Relaxed structures: ScIn2AlO6

The amount of Zn in ScIn2AlO6 was varied, by putting it in place of one In atom (site 2 of 2) in cells of 40 and 20 atoms. In each cell the atoms and the lattice relaxed.

Zn substituting for In (site 2 of 2) in ScIn2AlO6 (R3), 12.5% Zn, spin-polarized, relaxed in PBEsol (VASP):
{"group": "R3", "cell": {"a": 10.505, "c": 13.992}, "sites": [["Al", "3a", 0, 0, 0.3467], ["Al", "9b", 0.1674, 0.8325, 0.6825], ["In", "3a", 0, 0, 0.6376], ["In", "9b", 0.0015, 0.5009, 0.1344], ["In", "9b", 0.0024, 0.501, 0.6405], ["O", "9b", 0.0106, 0.8636, 0.2582], ["O", "9b", 0.0144, 0.3641, 0.2577], ["O", "9b", 0.0152, 0.8174, 0.5902], ["O", "9b", 0.0236, 0.6671, 0.7506], ["O", "9b", 0.0237, 0.1674, 0.7504], ["O", "9b", 0.1493, 0.4821, 0.751], ["O", "9b", 0.1672, 0.0245, 0.4175], ["O", "9b", 0.1806, 0.6983, 0.5894], ["Sc", "3a", 0, 0, 0.8536], ["Sc", "9b", 0.0081, 0.504, 0.8538], ["Zn", "3a", 0, 0, 0.1334]]}

Zn substituting for In (site 2 of 2) in ScIn2AlO6 (R3), 25% Zn, relaxed in PBEsol (VASP):
20
Lattice="0 5.2282 0 -4.5277 -2.6141 0 -1.5092 -2.6141 9.3221" pbc="T T T"
Al -1.509 2.614 0.177
O -1.73 -0.999 1.169
O -4.528 -0.616 1.169
O -2.797 1.616 1.169
In -4.528 -2.614 1.867
Sc -3.018 0 2.637
O -3.295 -1.774 3.593
O -1.344 0.648 3.593
O -4.417 1.126 3.593
In -1.509 2.614 4.314
Al -4.528 -2.614 4.903
O -4.674 -0.967 5.847
O -1.353 -0.95 5.847
O -3.028 1.917 5.847
Zn -3.018 0 6.567
Sc -1.509 2.614 7.243
O -2.881 -1.487 8.256
O -4.375 0.624 8.256
O -1.799 0.863 8.256
In -4.528 -2.614 8.92
